Computed properties of SnGe3C2 (P3m1)

The starting structure is that of Ge (Fd-3m), with 1/3 of the Ge replaced by C and 1/6 of the Ge replaced by Sn in one ordered arrangement.

Method
The geometry is from r2SCAN (VASP, 520 eV cutoff) under symmetry constraints. Single-point runs followed with RPA@r2SCAN (VASP). Values from the machine-learned potential PET-OMat-S follow a separate relaxation.

Computing times, on virtual CPUs of a shared AMD EPYC server
Method | k-points | One run
r2SCAN (VASP) | 12×12×4 | not given
r2SCAN (GPAW) | 12×12×4 | 2.4 min on 2 CPUs
MVS (VASP) | 12×12×4 | not given
LAK (VASP) | 12×12×4 | not given
HSE06 (VASP) | 10×10×4 | not given
RPA@r2SCAN (VASP) | n/a | not given
PET-OMat-S | n/a | under 1 s on 1 CPU
One run is the wall time to compute the 6-atom cell from scratch, at fixed geometry with those k-points, plus any analysis of its bands, orbitals and charges, which differs between methods. HSE06 (VASP) takes its exact exchange from every second k-point along each axis. The RPA's time for a cell covers about twenty starts of its program, on the primitive cell and several k-meshes, which count as one run.

The formation energy's elemental references include diamond-cubic C. The RPA's numerical error is about 5 meV per atom in a crystal with a clear gap and 15 in one without, or at times three times that, so it doesn't resolve smaller differences. The density of states is a broadened average over interpolated bands, and can be 20% or more from the value at the Fermi level itself.

Structure
The crystal is trigonal (P3m1). Its primitive cell in extended XYZ format, in Å:
6
Lattice="3.6115 0 0 -1.8057 3.1276 0 0 0 9.0341" pbc="T T T"
C 0 0 2.152
C 0 2.085 6.183
Ge 0 0 0.165
Ge 1.806 1.043 2.751
Ge 0 2.085 8.16
Sn 1.806 1.043 5.433

Properties
Formation energy (eV/atom): r2SCAN gives 0.624, RPA@r2SCAN gives 0.590, PET-OMat-S gives 0.619
Volume per atom (Å³): r2SCAN gives 17.01, PET-OMat-S gives 17.37
Bulk modulus (GPa): PET-OMat-S gives 88
Density of states at E_F (states/eV per atom): r2SCAN gives 0.12

It has no band gap in r2SCAN. It has none in HSE06 either.

Stability
At 0 K, PET-OMat-S finds no imaginary vibration in a supercell of 24 atoms. In r2SCAN it is unstable against its elements.